Relaxed structures: Ta2O5

A uniaxial stress strained Ta2O5 along [100]. Positive strain is tensile. The atoms and the rest of the lattice relaxed, so that the only stress is the imposed one.

Ta2O5 (C2/c), relaxed in HSE06 (VASP):
{"group": "C2/c", "cell": {"a": 12.819, "b": 4.874, "c": 5.539, "beta": 103.47}, "sites": [["O", "4e", 0, 0.1081, 0.25], ["O", "8f", 0.1116, 0.4474, 0.9798], ["O", "8f", 0.2047, 0.0694, 0.6268], ["Ta", "8f", 0.1408, 0.2471, 0.2682]]}

Ta2O5 (C2/c), -1.5% uniaxial strain along [100], relaxed in HSE06 (VASP):
{"group": "C2/c", "cell": {"a": 12.626, "b": 4.897, "c": 5.555, "beta": 103.28}, "sites": [["O", "4e", 0, 0.1046, 0.25], ["O", "8f", 0.1105, 0.4484, 0.9792], ["O", "8f", 0.2042, 0.0693, 0.6262], ["Ta", "8f", 0.1412, 0.2491, 0.2655]]}

Ta2O5 (C2/c), -1.5% uniaxial strain along [100], relaxed in PBEsol (VASP):
{"group": "C2/c", "cell": {"a": 12.646, "b": 4.895, "c": 5.544, "beta": 103.46}, "sites": [["O", "4e", 0, 0.0986, 0.25], ["O", "8f", 0.1096, 0.4482, 0.9769], ["O", "8f", 0.2046, 0.0709, 0.6272], ["Ta", "8f", 0.141, 0.2474, 0.2662]]}

Ta2O5 (C2/c), -1.5% uniaxial strain along [100], relaxed in r2SCAN (VASP):
{"group": "C2/c", "cell": {"a": 12.652, "b": 4.896, "c": 5.558, "beta": 103.65}, "sites": [["O", "4e", 0, 0.0993, 0.25], ["O", "8f", 0.1091, 0.446, 0.9735], ["O", "8f", 0.2044, 0.0709, 0.6269], ["Ta", "8f", 0.1406, 0.2483, 0.2631]]}

Ta2O5 (C2/c), -3% uniaxial strain along [100], relaxed in HSE06 (VASP):
{"group": "C2/c", "cell": {"a": 12.434, "b": 4.92, "c": 5.572, "beta": 103.18}, "sites": [["O", "4e", 0, 0.1015, 0.25], ["O", "8f", 0.1095, 0.449, 0.9776], ["O", "8f", 0.2035, 0.0693, 0.6254], ["Ta", "8f", 0.1416, 0.2511, 0.2623]]}

Ta2O5 (C2/c), -3% uniaxial strain along [100], relaxed in PBEsol (VASP):
{"group": "C2/c", "cell": {"a": 12.453, "b": 4.92, "c": 5.559, "beta": 103.33}, "sites": [["O", "4e", 0, 0.0953, 0.25], ["O", "8f", 0.1086, 0.4488, 0.9754], ["O", "8f", 0.2037, 0.0709, 0.6263], ["Ta", "8f", 0.1413, 0.2494, 0.2632]]}

Ta2O5 (C2/c), -3% uniaxial strain along [100], relaxed in r2SCAN (VASP):
{"group": "C2/c", "cell": {"a": 12.459, "b": 4.92, "c": 5.573, "beta": 103.57}, "sites": [["O", "4e", 0, 0.0963, 0.25], ["O", "8f", 0.1081, 0.4463, 0.9715], ["O", "8f", 0.2037, 0.071, 0.6261], ["Ta", "8f", 0.141, 0.2504, 0.2596]]}

Ta2O5 (C2/c), -4.5% uniaxial strain along [100], relaxed in HSE06 (VASP):
{"group": "C2/c", "cell": {"a": 12.242, "b": 4.946, "c": 5.588, "beta": 103.18}, "sites": [["O", "4e", 0, 0.0988, 0.75], ["O", "8f", 0.1086, 0.4488, 0.4747], ["O", "8f", 0.2026, 0.0696, 0.1245], ["Ta", "8f", 0.142, 0.2531, 0.7584]]}

Ta2O5 (C2/c), -4.5% uniaxial strain along [100], relaxed in PBEsol (VASP):
{"group": "C2/c", "cell": {"a": 12.261, "b": 4.945, "c": 5.573, "beta": 103.33}, "sites": [["O", "4e", 0, 0.0924, 0.25], ["O", "8f", 0.1076, 0.4486, 0.9724], ["O", "8f", 0.2027, 0.0712, 0.6251], ["Ta", "8f", 0.1416, 0.2515, 0.2594]]}

Ta2O5 (C2/c), -4.5% uniaxial strain along [100], relaxed in r2SCAN (VASP):
{"group": "C2/c", "cell": {"a": 12.267, "b": 4.945, "c": 5.59, "beta": 103.61}, "sites": [["O", "4e", 0, 0.0936, 0.25], ["O", "8f", 0.1072, 0.4461, 0.9683], ["O", "8f", 0.2028, 0.0714, 0.6252], ["Ta", "8f", 0.1413, 0.2524, 0.2555]]}

Ta2O5 (C2/c), -4.5% uniaxial strain along [100], other dimensions held, relaxed in HSE06 (VASP):
{"group": "C2/c", "cell": {"a": 12.242, "b": 4.874, "c": 5.526, "beta": 102.88}, "sites": [["O", "4e", 0, 0.0883, 0.75], ["O", "8f", 0.1069, 0.4448, 0.4705], ["O", "8f", 0.2031, 0.0732, 0.1262], ["Ta", "8f", 0.1408, 0.2511, 0.7605]]}

Ta2O5 (C2/c), -4.5% uniaxial strain along [100], other dimensions held, relaxed in PBEsol (VASP):
{"group": "C2/c", "cell": {"a": 12.26, "b": 4.872, "c": 5.515, "beta": 103.1}, "sites": [["O", "4e", 0, 0.0815, 0.25], ["O", "8f", 0.1058, 0.4442, 0.9677], ["O", "8f", 0.2033, 0.075, 0.6271], ["Ta", "8f", 0.1404, 0.2495, 0.2611]]}

Ta2O5 (C2/c), -4.5% uniaxial strain along [100], other dimensions held, relaxed in r2SCAN (VASP):
{"group": "C2/c", "cell": {"a": 12.267, "b": 4.873, "c": 5.528, "beta": 103.21}, "sites": [["O", "4e", 0, 0.0836, 0.25], ["O", "8f", 0.1056, 0.4422, 0.9648], ["O", "8f", 0.2033, 0.0749, 0.627], ["Ta", "8f", 0.1402, 0.2505, 0.258]]}
